Relaxed structures: In3AsSb2

The As and Sb atoms of In3AsSb2 were arranged in different patterns on the sites that they share. All patterns used one cell of 12 atoms with 6 of these sites, and the atoms and the lattice relaxed.

In3AsSb2 (Cc), P1 order with 56% unlike pairs, relaxed in PBE (VASP):
{"group": "Cc", "cell": {"a": 7.939, "b": 13.768, "c": 7.936, "beta": 109.35}, "sites": [["As", "4a", 0.2084, 0.4198, 0.8747], ["In", "4a", 0.0682, 0.0831, 0.4935], ["In", "4a", 0.0886, 0.2598, 0.9946], ["In", "4a", 0.0929, 0.4241, 0.5117], ["Sb", "4a", 0.2083, 0.2525, 0.3754], ["Sb", "4a", 0.2087, 0.0849, 0.8751]]}

In3AsSb2 (Cm), P1 order with 50% unlike pairs, relaxed in PBE (VASP):
{"group": "Cm", "cell": {"a": 7.941, "b": 13.758, "c": 7.955, "beta": 109.44}, "sites": [["As", "4b", 0.208, 0.1658, 0.1243], ["In", "2a", 0.3237, 0, 0.0085], ["In", "2a", 0.3333, 0.5, 0.5027], ["In", "4b", 0.3279, 0.1663, 0.4837], ["In", "4b", 0.3432, 0.325, 0.0096], ["Sb", "2a", 0.2091, 0.5, 0.1247], ["Sb", "2a", 0.21, 0, 0.6261], ["Sb", "4b", 0.2079, 0.3309, 0.6264]]}
